Relaxed structures: Zr3RuZn2

The Zn and Ru atoms of Zr3RuZn2 were arranged in different patterns on the sites that they share. All patterns used one cell of 12 atoms with 6 of these sites, and the atoms and the lattice relaxed.

Zr3RuZn2 (P4/mmm), relaxed in PBEsol:
{"group": "P4/mmm", "cell": {"a": 3.276, "c": 9.792}, "sites": [["Ru", "1d", 0.5, 0.5, 0.5], ["Zn", "2h", 0.5, 0.5, 0.1681], ["Zr", "1a", 0, 0, 0], ["Zr", "2g", 0, 0, 0.339]]}

Zr3RuZn2 (I4/mmm), I4/mmm order with 67% unlike pairs, relaxed in PBEsol:
{"group": "I4/mmm", "cell": {"a": 4.643, "c": 19.571}, "sites": [["Ru", "4e", 0, 0, 0.3326], ["Zn", "2a", 0, 0, 0], ["Zn", "2b", 0, 0, 0.5], ["Zn", "4e", 0, 0, 0.1677], ["Zr", "4d", 0, 0.5, 0.25], ["Zr", "8g", 0, 0.5, 0.085]]}

Zr3RuZn2 (I4/mmm), I4/mmm order with 56% unlike pairs, relaxed in r2SCAN:
{"group": "I4/mmm", "cell": {"a": 4.699, "c": 19.593}, "sites": [["Ru", "4e", 0, 0, 0.0837], ["Zn", "4e", 0, 0, 0.2487], ["Zn", "4e", 0, 0, 0.4171], ["Zr", "4c", 0, 0.5, 0], ["Zr", "8g", 0, 0.5, 0.1652]]}

Zr3RuZn2 (I4/mmm), I4/mmm order with 56% unlike pairs, relaxed in PBEsol:
{"group": "I4/mmm", "cell": {"a": 4.656, "c": 19.415}, "sites": [["Ru", "4e", 0, 0, 0.0837], ["Zn", "4e", 0, 0, 0.2489], ["Zn", "4e", 0, 0, 0.4171], ["Zr", "4c", 0, 0.5, 0], ["Zr", "8g", 0, 0.5, 0.1652]]}
